Relaxed structures: LaCu2SnSb

The outermost plane of Cu on both faces of a (110) film of LaCu2SnSb was replaced by Zn, Ag or Au. The film has 20 atoms in its cell. They relaxed, at the in-plane lattice that an earlier step gave it.

A (110) film of LaCu2SnSb, about 9 Å thick ({100} on the underlying tetragonal axes), relaxed in PBEsol:
20
Lattice="10.6253 0 0 0 4.4289 0 0 0 19.6354" pbc="T T F"
Sb 9.364 0.01 6.216
Sn 5.207 2.224 6.296
Cu 6.781 0.01 6.525
La 2.535 0.01 6.754
Cu 10.477 2.224 6.913
Cu 10.574 0.01 8.547
Sn 5.305 0.01 8.621
La 7.956 2.224 8.565
Cu 3.963 2.224 8.726
Sb 1.45 2.224 8.895
Sb 9.176 0.01 10.74
Cu 6.663 0.01 10.909
Sn 5.32 2.224 11.014
La 2.67 0.01 11.07
Cu 0.051 2.224 11.088
Cu 0.149 0.01 12.723
La 8.091 2.224 12.881
Cu 3.844 2.224 13.11
Sn 5.418 0.01 13.34
Sb 1.262 2.224 13.42

A (110) film of LaCu2SnSb, about 9 Å thick ({100} on the underlying tetragonal axes), with Zn for the outermost Cu, relaxed in PBEsol:
20
Lattice="10.6253 0 0 0 4.4289 0 0 0 20.2033" pbc="T T F"
Sn 5.112 2.224 6.415
Sb 9.431 0.01 6.519
Zn 6.724 0.01 6.57
La 2.51 0.01 7.042
Cu 10.485 2.224 7.254
Sn 5.35 0.01 8.942
Cu 10.571 0.01 8.889
Cu 4.022 2.224 8.873
La 7.903 2.224 8.861
Sb 1.515 2.224 9.184
Sb 9.11 0.01 11.019
La 2.722 0.01 11.342
Cu 6.604 0.01 11.33
Cu 0.054 2.224 11.314
Sn 5.275 2.224 11.262
Cu 0.14 0.01 12.949
La 8.116 2.224 13.161
Zn 3.901 2.224 13.634
Sb 1.195 2.224 13.685
Sn 5.513 0.01 13.788

A (110) film of LaCu2SnSb, about 9 Å thick ({100} on the underlying tetragonal axes), with Ag for the outermost Cu, relaxed in PBEsol:
20
Lattice="10.6253 0 0 0 4.4289 0 0 0 20.2033" pbc="T T F"
Sb 9.566 0.01 6.402
Sn 5.042 2.224 6.542
Ag 6.822 0.01 6.552
La 2.461 0.01 7.041
Cu 10.548 2.224 7.222
Cu 10.578 0.01 8.826
La 7.978 2.224 8.825
Sn 5.312 0.01 8.878
Cu 3.984 2.224 9.029
Sb 1.477 2.224 9.234
Sb 9.148 0.01 10.969
Cu 6.642 0.01 11.174
Sn 5.313 2.224 11.326
La 2.648 0.01 11.378
Cu 0.047 2.224 11.378
Cu 0.078 0.01 12.981
La 8.164 2.224 13.162
Sn 5.583 0.01 13.661
Ag 3.803 2.224 13.651
Sb 1.06 2.224 13.801

A (110) film of LaCu2SnSb, about 9 Å thick ({100} on the underlying tetragonal axes), with Au for the outermost Cu, relaxed in PBEsol:
20
Lattice="10.6253 0 0 0 4.4289 0 0 0 20.2033" pbc="T T F"
Sb 9.526 0.01 6.353
Sn 5.1 2.224 6.524
Au 6.833 0.01 6.723
La 2.494 0.01 7.039
Cu 10.531 2.224 7.193
Cu 10.574 0.01 8.773
La 8.003 2.224 8.812
Sn 5.259 0.01 8.943
Cu 3.949 2.224 9.004
Sb 1.44 2.224 9.231
Sb 9.185 0.01 10.972
Cu 6.676 0.01 11.199
Sn 5.366 2.224 11.26
La 2.622 0.01 11.392
Cu 0.052 2.224 11.43
Cu 0.094 0.01 13.011
La 8.132 2.224 13.164
Au 3.792 2.224 13.48
Sn 5.525 0.01 13.68
Sb 1.1 2.224 13.851
